Relaxed structures: Si5C3

One point defect at a time was put into Si5C3: C vacancy; Si interstitial; C interstitial. The perfect cell has 32 atoms. Its lattice was held, and the atoms relaxed.

A neutral C vacancy in Si5C3 (P-43m), 32-atom cell, relaxed in r2SCAN (VASP):
{"group": "I-42m", "cell": {"a": 9.29, "c": 9.29}, "sites": [["C", "2a", 0, 0, 0], ["C", "4c", 0, 0.5, 0], ["C", "16j", 0.001, 0.2555, 0.7667], ["Si", "8i", 0.0989, 0.0989, 0.3286], ["Si", "8i", 0.1264, 0.1264, 0.8772], ["Si", "8i", 0.2227, 0.2227, 0.4971], ["Si", "16j", 0.1098, 0.3816, 0.6324]]}

A neutral C vacancy in Si5C3 (P-43m), 32-atom cell, relaxed in PBEsol (VASP):
{"group": "I-42m", "cell": {"a": 9.278, "c": 9.278}, "sites": [["C", "2a", 0, 0, 0], ["C", "4c", 0, 0.5, 0], ["C", "16j", 0.0011, 0.2555, 0.7676], ["Si", "8i", 0.0977, 0.0977, 0.3273], ["Si", "8i", 0.127, 0.127, 0.8783], ["Si", "8i", 0.2205, 0.2205, 0.4973], ["Si", "16j", 0.109, 0.3815, 0.6328]]}

A neutral Si interstitial in Si5C3 (P-43m), 32-atom cell, relaxed in r2SCAN (VASP):
33
Lattice="4.6448 4.6448 -4.6448 -4.6448 4.6448 -4.6448 4.6448 4.6448 4.6448" pbc="T T T"
C -0.941 8.143 -8.106
Si -0.011 7.093 -6.812
Si 2.442 9.237 -6.796
C 1.216 8.156 -5.848
C -1.254 6.107 -5.718
Si 2.454 7.025 -4.956
Si 0.047 9.229 -4.805
Si -0.594 4.722 -4.604
Si 2.776 11.594 -4.621
C 3.411 8.028 -3.769
Si 1.272 5.611 -3.738
C -0.941 8.171 -3.549
Si 1.34 10.434 -3.475
Si 5.895 5.959 -3.388
Si 5.83 10.391 -3.436
C -1.24 3.492 -3.344
Si 4.187 6.913 -2.399
Si 0.069 2.498 -2.274
Si 2.476 4.473 -2.276
Si 0.07 7.025 -2.329
Si 2.709 9.147 -2.233
C 4.343 8.371 -1.408
C -0.901 1.259 -1.228
C 1.22 3.554 -1.203
C 3.426 5.672 -1.184
C -0.969 5.791 -1.205
C 1.298 8.113 -1.226
Si 6.079 8.467 -1.004
Si 2.418 2.635 -0.052
Si -0.025 4.493 -0.137
Si 2.432 7.021 -0.097
Si 0.101 9.247 -0.113
Si 2.874 4.78 2.213

A neutral Si interstitial in Si5C3 (P-43m), 32-atom cell, relaxed in PBEsol (VASP):
33
Lattice="4.6392 4.6392 -4.6392 -4.6392 4.6392 -4.6392 4.6392 4.6392 4.6392" pbc="T T T"
C -0.929 8.137 -8.102
Si -0.019 7.082 -6.798
Si 2.444 9.223 -6.778
C 1.21 8.146 -5.844
C -1.273 6.105 -5.719
Si 2.45 7.011 -4.967
Si 0.045 9.219 -4.807
Si -0.628 4.729 -4.58
Si 2.789 11.583 -4.623
C 3.395 8.017 -3.767
Si 1.272 5.588 -3.749
C -0.923 8.152 -3.549
Si 1.338 10.424 -3.477
Si 5.898 5.962 -3.374
Si 5.816 10.355 -3.412
C -1.251 3.47 -3.335
Si 4.169 6.899 -2.397
Si 0.067 2.503 -2.276
Si 2.48 4.46 -2.276
Si 0.08 7.013 -2.327
Si 2.711 9.14 -2.232
C 4.329 8.374 -1.408
C -0.884 1.256 -1.219
C 1.214 3.559 -1.205
C 3.416 5.663 -1.174
C -0.958 5.784 -1.209
C 1.3 8.105 -1.226
Si 6.073 8.483 -0.994
Si 2.411 2.652 -0.051
Si -0.035 4.481 -0.136
Si 2.425 7.003 -0.089
Si 0.109 9.235 -0.111
Si 2.905 4.775 2.203

A neutral C interstitial in Si5C3 (P-43m), 32-atom cell, spin-polarized, relaxed in r2SCAN (VASP):
{"group": "I-42m", "cell": {"a": 9.29, "c": 9.29}, "sites": [["C", "2a", 0, 0, 0], ["C", "4c", 0, 0.5, 0], ["C", "4e", 0, 0, 0.4237], ["C", "16j", 0.0014, 0.2578, 0.2356], ["Si", "8i", 0.1199, 0.1199, 0.8743], ["Si", "8i", 0.1228, 0.1228, 0.3311], ["Si", "8i", 0.2383, 0.2383, 0.5006], ["Si", "16j", 0.1076, 0.3831, 0.6319]]}

A neutral C interstitial in Si5C3 (P-43m), 32-atom cell, spin-polarized, relaxed in PBEsol (VASP):
{"group": "I-42m", "cell": {"a": 9.278, "c": 9.278}, "sites": [["C", "2a", 0, 0, 0], ["C", "4c", 0, 0.5, 0], ["C", "4e", 0, 0, 0.4245], ["C", "16j", 0.0008, 0.2579, 0.2344], ["Si", "8i", 0.1201, 0.1201, 0.875], ["Si", "8i", 0.1228, 0.1228, 0.329], ["Si", "8i", 0.237, 0.237, 0.5011], ["Si", "16j", 0.1066, 0.3831, 0.6324]]}
